Relaxed structures: Bi2Ge3O9

In Bi2Ge3O9, one O atom in 18 (next to 1 Ge) was replaced by H, C or Si. All runs used one cell of 28 atoms, in which the atoms and the lattice relaxed.

H substituting for O (next to 1 Ge) in Bi2Ge3O9 (P63/m), 1 in 18, spin-polarized, relaxed in HSE06:
28
Lattice="7.1095 -0.0807 -0.0534 -3.6247 6.2053 0.0947 -0.0755 0.1108 10.1693" pbc="T T T"
Bi -0.053 4.192 0.222
O 5.332 2.032 1.024
O 2.814 0.457 1.067
O 2.571 3.415 1.071
Ge 5.856 1.183 2.446
Ge 1.797 0.371 2.463
O 0.492 1.534 2.487
Ge 3.012 4.287 2.499
O -2.434 4.925 2.511
O 1.905 5.668 2.476
O 5.312 1.916 3.925
O 2.69 0.388 3.961
O 2.711 3.438 3.973
Bi -0.031 4.067 4.891
Bi 3.55 1.883 5.129
O 0.941 2.576 6.089
O 0.637 5.68 6.21
H -1.819 4.469 6.678
O 5.822 1.314 7.466
Ge 0.389 1.946 7.615
O 2.898 4.723 7.733
Ge 1.565 5.854 7.671
Ge -2.474 5.085 7.925
O 1.471 0.601 7.959
O 0.672 3.006 8.94
O 0.612 5.881 9.129
O -2.023 4.27 9.397
Bi 3.512 2.136 9.993

H substituting for O (next to 1 Ge) in Bi2Ge3O9 (P63/m), 1 in 18, spin-polarized, relaxed in PBEsol:
28
Lattice="6.9656 -0.0117 0.0163 -3.4929 6.0464 -0.009 0.0232 -0.0018 9.9864" pbc="T T T"
Bi -0.025 4.083 0.287
O 5.275 2.086 1.002
O 2.779 0.431 1.06
O 2.473 3.357 1.075
O -2.318 4.763 2.427
Ge 1.77 0.394 2.476
Ge 5.695 1.289 2.499
O 0.492 1.599 2.535
Ge 2.961 4.224 2.502
O 1.838 5.611 2.472
O 5.164 2.107 3.947
O 2.656 0.352 3.992
O 2.551 3.448 4.013
Bi 0.061 3.949 4.599
Bi 3.398 1.87 5.258
O 1.023 2.442 5.9
O 0.743 5.574 5.973
H -1.456 4.065 6.321
O 5.782 1.282 7.442
O 3.026 4.466 7.359
Ge 1.692 5.623 7.443
Ge 0.518 1.794 7.454
O 1.662 0.448 7.645
Ge -2.18 4.748 7.588
O 0.936 2.776 8.822
O 0.768 5.645 8.933
O -1.885 4.017 9.164
Bi 3.548 2.017 9.723

H substituting for O (next to 1 Ge) in Bi2Ge3O9 (P63/m), 1 in 18, spin-polarized, relaxed in r2SCAN:
28
Lattice="7.0341 -0.048 -0.0192 -3.5587 6.123 0.0389 -0.0274 0.0479 9.9869" pbc="T T T"
Bi -0.031 4.138 0.283
O 2.801 0.448 1.046
O 5.296 2.051 0.99
O 2.525 3.37 1.054
Ge 1.781 0.389 2.442
Ge 5.767 1.222 2.442
O -2.369 4.846 2.437
O 1.881 5.625 2.424
O 0.484 1.56 2.472
Ge 2.996 4.245 2.471
O 2.659 0.38 3.95
O 5.229 1.984 3.907
O 2.653 3.449 3.969
Bi -0.022 3.991 4.674
Bi 3.46 1.881 5.175
O 0.976 2.484 5.905
O 0.688 5.599 6.031
H -1.639 4.26 6.475
O 5.799 1.28 7.382
Ge 0.446 1.869 7.449
O 2.968 4.586 7.484
Ge 1.627 5.718 7.488
O 1.561 0.528 7.741
Ge -2.324 4.92 7.702
O 0.786 2.916 8.773
O 0.7 5.756 8.964
O -1.956 4.161 9.228
Bi 3.533 2.065 9.734

H substituting for O (next to 1 Ge) in Bi2Ge3O9 (P63/m), 1 in 18, spin-polarized, relaxed in r2SCAN+D3(BJ):
28
Lattice="6.9903 -0.0314 -0.0094 -3.5224 6.075 0.02 -0.0137 0.0252 9.888" pbc="T T T"
Bi -0.019 4.103 0.31
O 2.786 0.455 1.033
O 5.263 2.059 0.977
O 2.509 3.359 1.033
Ge 1.77 0.403 2.429
Ge 5.717 1.24 2.436
O -2.335 4.808 2.409
O 1.869 5.598 2.407
O 0.476 1.573 2.459
Ge 2.989 4.223 2.451
O 2.642 0.384 3.936
O 5.187 2.008 3.898
O 2.63 3.436 3.946
Bi -0.017 3.966 4.571
Bi 3.421 1.878 5.183
O 0.974 2.461 5.827
O 0.704 5.56 5.944
H -1.57 4.166 6.359
O 5.772 1.266 7.33
Ge 0.46 1.833 7.369
O 2.989 4.519 7.358
Ge 1.648 5.651 7.396
O 1.59 0.496 7.617
Ge -2.259 4.838 7.586
O 0.825 2.853 8.706
O 0.733 5.683 8.876
O -1.923 4.107 9.129
Bi 3.526 2.038 9.602

C substituting for O (next to 1 Ge) in Bi2Ge3O9 (P63/m), 1 in 18, spin-polarized, relaxed in HSE06:
28
Lattice="7.1039 -0.0542 -0.068 -3.599 6.1561 0.0799 -0.0997 0.0763 10.1354" pbc="T T T"
Bi -0.042 4.137 0.201
O 2.746 0.483 1.034
O 5.283 2.064 1.043
O 2.573 3.473 1.064
Ge 1.789 0.415 2.474
Ge 5.833 1.25 2.47
O 0.476 1.573 2.511
Ge 3.012 4.313 2.513
O 1.896 5.687 2.539
O -2.43 4.92 2.559
O 2.748 0.444 3.924
O 5.325 2.023 3.945
O 2.652 3.446 3.964
Bi -0.012 4.064 4.846
Bi 3.568 1.944 5.154
O 0.89 2.599 6.109
O 0.715 5.668 6.127
C -1.787 4.133 6.224
O 5.816 1.278 7.505
Ge 0.386 1.877 7.607
Ge 1.577 5.779 7.633
O 2.881 4.621 7.735
O 1.476 0.504 7.789
Ge -2.475 4.941 7.8
O 0.739 2.818 9.013
O 0.579 5.767 9.055
O -1.985 4.145 9.272
Bi 3.443 2.129 9.95

C substituting for O (next to 1 Ge) in Bi2Ge3O9 (P63/m), 1 in 18, spin-polarized, relaxed in PBEsol:
28
Lattice="6.9611 -0.0659 -0.0824 -3.5378 6.0543 0.0666 -0.1188 0.0417 10.1201" pbc="T T T"
Bi -0.045 4.068 0.292
O 2.711 0.4 0.991
O 5.194 2.076 0.994
O 2.436 3.353 1.049
Ge 5.682 1.229 2.437
Ge 1.782 0.401 2.466
O 0.481 1.586 2.508
Ge 2.921 4.193 2.493
O 1.772 5.562 2.475
O -2.356 4.777 2.561
O 2.754 0.392 3.919
O 5.231 2.019 3.937
O 2.512 3.404 3.991
Bi -0.062 3.954 4.738
Bi 3.478 1.938 5.241
O 0.932 2.494 6.025
C -1.8 3.921 6.189
O 0.541 5.567 6.157
O 5.652 1.269 7.455
Ge 0.387 1.851 7.563
O 2.789 4.463 7.634
Ge 1.49 5.643 7.626
O 1.503 0.484 7.8
Ge -2.407 4.809 7.757
O 0.78 2.808 8.961
O 0.573 5.708 9.113
O -2.004 4.018 9.271
Bi 3.336 2.036 9.817

C substituting for O (next to 1 Ge) in Bi2Ge3O9 (P63/m), 1 in 18, spin-polarized, relaxed in r2SCAN:
28
Lattice="7.0428 -0.0564 -0.0614 -3.5703 6.1106 0.0683 -0.0907 0.0631 10.0168" pbc="T T T"
Bi -0.042 4.108 0.28
O 2.738 0.458 1.003
O 5.245 2.06 1.005
O 2.524 3.424 1.034
Ge 1.782 0.42 2.446
Ge 5.761 1.236 2.44
O 0.47 1.58 2.481
Ge 2.988 4.257 2.479
O -2.389 4.863 2.52
O 1.853 5.625 2.493
O 2.735 0.424 3.901
O 5.276 2.017 3.919
O 2.605 3.42 3.944
Bi -0.018 4.016 4.702
Bi 3.52 1.929 5.179
O 0.913 2.55 5.988
O 0.693 5.62 6.04
C -1.759 4.069 6.134
O 5.757 1.271 7.425
Ge 0.391 1.871 7.505
Ge 1.562 5.71 7.545
O 2.87 4.553 7.63
O 1.502 0.509 7.711
Ge -2.42 4.896 7.705
O 0.764 2.822 8.899
O 0.58 5.733 8.98
O -1.977 4.107 9.196
Bi 3.421 2.093 9.748

C substituting for O (next to 1 Ge) in Bi2Ge3O9 (P63/m), 1 in 18, spin-polarized, relaxed in r2SCAN+D3(BJ):
28
Lattice="7.0053 -0.0547 -0.0551 -3.5501 6.0789 0.0602 -0.0819 0.0551 9.9356" pbc="T T T"
Bi -0.043 4.09 0.311
O 2.73 0.454 0.989
O 5.223 2.047 0.981
O 2.505 3.392 1.022
Ge 1.775 0.423 2.428
Ge 5.719 1.228 2.423
O 0.464 1.58 2.466
Ge 2.978 4.225 2.46
O -2.365 4.831 2.49
O 1.836 5.588 2.467
O 2.719 0.418 3.886
O 5.236 2.013 3.897
O 2.59 3.407 3.931
Bi -0.012 3.988 4.622
Bi 3.49 1.915 5.177
O 0.919 2.516 5.911
O 0.7 5.583 5.974
C -1.721 4.039 6.082
O 5.725 1.262 7.375
Ge 0.393 1.865 7.436
Ge 1.561 5.666 7.48
O 2.871 4.514 7.553
Ge -2.384 4.868 7.643
O 1.513 0.512 7.657
O 0.77 2.825 8.818
O 0.585 5.7 8.915
O -1.967 4.089 9.142
Bi 3.414 2.073 9.634

Si substituting for O (next to 1 Ge) in Bi2Ge3O9 (P63/m), 1 in 18, relaxed in HSE06:
28
Lattice="7.1628 -0.0569 0.1626 -3.6303 6.0982 0.1997 0.2347 0.4642 10.736" pbc="T T T"
Bi -0.102 4.126 0.348
O 5.459 2.141 1.329
O 2.543 3.403 1.338
O 2.909 0.483 1.353
O -2.494 4.816 2.518
Ge 1.807 0.302 2.698
O 0.506 1.496 2.714
O 1.9 5.664 2.732
Ge 5.911 1.261 2.781
Ge 2.992 4.287 2.756
O 2.585 0.192 4.242
O 5.231 1.892 4.223
O 2.627 3.491 4.247
Bi 3.474 1.961 5.476
Bi 0.462 4.503 5.507
O 1.531 3.155 6.846
Si -1.656 3.384 6.877
O 1.02 6.113 6.919
O 6.275 1.965 8.024
O 1.85 0.827 8.155
Ge 0.94 2.313 8.229
Ge -2.177 5.182 8.446
Ge 1.865 6.292 8.415
O 3.201 5.234 8.658
O 1.008 3.121 9.739
O 0.893 6.285 9.838
O -1.72 4.655 10.068
Bi 3.898 2.534 10.901

Si substituting for O (next to 1 Ge) in Bi2Ge3O9 (P63/m), 1 in 18, relaxed in PBEsol:
28
Lattice="7.056 -0.0826 0.1908 -3.5979 6.0811 0.2258 0.2748 0.537 10.6293" pbc="T T T"
Bi -0.11 4.066 0.469
O 5.358 2.155 1.331
O 2.411 3.416 1.271
O 2.899 0.462 1.381
O -2.473 4.761 2.508
Ge 1.764 0.289 2.709
O 0.475 1.507 2.688
Ge 2.887 4.232 2.731
O 1.765 5.609 2.749
Ge 5.76 1.237 2.789
O 2.43 3.401 4.196
O 5.11 1.858 4.259
O -1.114 6.21 4.521
Bi 0.577 4.619 5.392
Bi 3.352 1.958 5.573
Si -1.551 3.408 6.691
O 1.633 3.336 6.877
O 0.948 6.194 6.954
O -0.808 2.113 7.77
O 1.958 0.924 8.015
Ge 1.013 2.404 8.202
Ge -2.043 5.234 8.288
Ge 1.878 6.332 8.417
O 3.211 5.242 8.595
O 1.124 3.092 9.78
O -1.632 4.647 9.918
O 0.948 6.367 9.88
Bi 3.838 2.588 10.721

Si substituting for O (next to 1 Ge) in Bi2Ge3O9 (P63/m), 1 in 18, relaxed in r2SCAN:
28
Lattice="7.0991 -0.0845 0.1689 -3.6218 6.098 0.2192 0.2435 0.5079 10.6138" pbc="T T T"
Bi -0.112 4.09 0.457
O 5.394 2.129 1.295
O 2.472 3.398 1.268
O 2.907 0.487 1.365
O -2.483 4.8 2.484
Ge 1.774 0.301 2.682
Ge 5.81 1.22 2.743
O 0.474 1.497 2.677
Ge 2.935 4.245 2.703
O 1.826 5.618 2.681
O 5.13 1.829 4.193
O 2.525 3.436 4.178
O -1.124 6.247 4.473
Bi 0.491 4.565 5.399
Bi 3.389 1.959 5.503
O 1.565 3.264 6.829
Si -1.619 3.419 6.768
O 0.962 6.154 6.894
O 6.242 1.993 7.948
O 1.904 0.897 8.06
Ge 0.965 2.372 8.178
Ge -2.111 5.238 8.337
Ge 1.852 6.309 8.371
O 3.198 5.253 8.565
O 1.043 3.119 9.719
O 0.909 6.315 9.814
O -1.693 4.687 9.962
Bi 3.844 2.558 10.699

Si substituting for O (next to 1 Ge) in Bi2Ge3O9 (P63/m), 1 in 18, relaxed in r2SCAN+D3(BJ):
28
Lattice="7.062 -0.0922 0.1675 -3.6098 6.0748 0.2166 0.2415 0.5039 10.5274" pbc="T T T"
Bi -0.112 4.066 0.49
O 2.449 3.384 1.233
O 5.368 2.115 1.27
O 2.914 0.499 1.37
O -2.464 4.782 2.441
Ge 1.766 0.306 2.666
Ge 5.768 1.211 2.722
O 0.468 1.502 2.667
Ge 2.92 4.217 2.67
O 1.807 5.586 2.653
O 2.507 3.411 4.142
O 5.086 1.821 4.166
O -1.148 6.198 4.464
Bi 0.474 4.539 5.313
Bi 3.35 1.947 5.496
Si -1.611 3.402 6.701
O 1.554 3.277 6.787
O 0.947 6.121 6.818
O 6.206 1.972 7.882
O 1.909 0.898 7.983
Ge 0.957 2.364 8.121
Ge -2.091 5.217 8.262
Ge 1.834 6.266 8.294
O 3.182 5.217 8.495
O 1.038 3.081 9.673
O 0.893 6.276 9.735
O -1.686 4.668 9.887
Bi 3.819 2.543 10.577
